Monoclinic CaPb2SnTe2S2 from first principles

This crystal was built from CaPb2SnTe4 (P2/m) by replacing 50% of the Te by S in an ordered pattern.

VASP relaxed the cell in r2SCAN, with PBE PAW potentials (S, Ca_sv, Sn_d, Te, Pb_d), a 450 eV cutoff, Gaussian smearing of 0.02 eV. A copy was also relaxed with the hybrid HSE06 (VASP) and PBEsol (VASP).

Computing times, on virtual CPUs of a shared Intel Xeon server
Method | k-points | One run
r2SCAN (VASP) | 3×6×3 | not given
PBEsol (VASP) | 3×6×3 | not given
SCAN (GPAW) | 3×6×3 | 5.9 min on 4 CPUs
mBEEF (VASP) | 3×6×3 | not given
r2SCAN0 (VASP) | 2×3×2 | not given
HSE06 (VASP) | 2×4×2 | not given
One run is the wall time to compute the 8-atom cell from scratch, at fixed geometry with those k-points, plus any analysis of its bands, orbitals and charges, which differs between methods. Semilocal runs correct the energies, forces and stresses of HSE06 (VASP) for a coarse k-mesh, and a single run's time leaves them out.

A machine-learned potential finds that this structure, once disturbed, distorts and gains at least 31 meV per atom. Spin-orbit coupling is left out of the properties listed below, though the crystal holds Pb and Te. The formation energy's elemental references include the S8 molecule. The HSE06 k-mesh is coarse, which can put its gap about 0.05 eV off. A review of the runs doubts the formation energy and band gap, as the cell's symmetry or starting geometry may have kept it from a lower structure.

data_CaPb2SnTe2S2
_symmetry_space_group_name_H-M 'P2/m'
_symmetry_Int_Tables_number 10
_cell_length_a 7.616
_cell_length_b 4.379
_cell_length_c 7.619
_cell_angle_alpha 90
_cell_angle_beta 109.58
_cell_angle_gamma 90
loop_
_atom_site_label
_atom_site_fract_x
_atom_site_fract_y
_atom_site_fract_z
Ca1 0 0 0
Sn1 0.5 0.5 0
Te1 0.7476 0 0.2414
S1 0.2432 0.5 0.2366
Pb1 0 0.5 0.5
Pb2 0.5 0 0.5

Property | Method and value
Band gap (eV) | r2SCAN gives 0.27, HSE06 gives 0.44, PBEsol gives 0.00
Formation energy (eV/atom) | r2SCAN gives −0.830, HSE06 gives −0.753, PBEsol gives −0.710
Volume per atom (Å³) | r2SCAN gives 29.93, HSE06 gives 29.77, PBEsol gives 28.80
Bulk modulus (GPa) | r2SCAN gives 49, PBEsol gives 50
Shear modulus (GPa) | r2SCAN gives 28, PBEsol gives 27

The r2SCAN gap is so narrow that the bands may be crossed or inverted.

At 0 K, PBEsol finds it unstable, with imaginary vibration at the zone centre (down to 91i cm⁻¹).